Relaxed structures: InN

Films of InN with (001) faces were cut to different thicknesses. Each has the bulk's composition, and bare surfaces. The in-plane lattice was held at the bulk's, and all atoms relaxed.

The (001) surface of InN (Fm-3m), 4.7 Å film, relaxed in PBEsol (Quantum ESPRESSO):
4
Lattice="3.2813 0 0 0 3.2813 0 0 0 15.3251" pbc="T T F"
N 0 0 6.507
In 1.641 1.641 6.529
In 0 0 8.796
N 1.641 1.641 8.818

The (001) surface of InN (Fm-3m), 9.3 Å film, relaxed in PBEsol (Quantum ESPRESSO):
8
Lattice="3.2813 0 0 0 3.2813 0 0 0 19.9753" pbc="T T F"
N 0 0 6.52
In 1.641 1.641 6.53
In 0 0 8.824
N 1.641 1.641 8.828
N 0 0 11.147
In 1.641 1.641 11.152
In 0 0 13.445
N 1.641 1.641 13.455
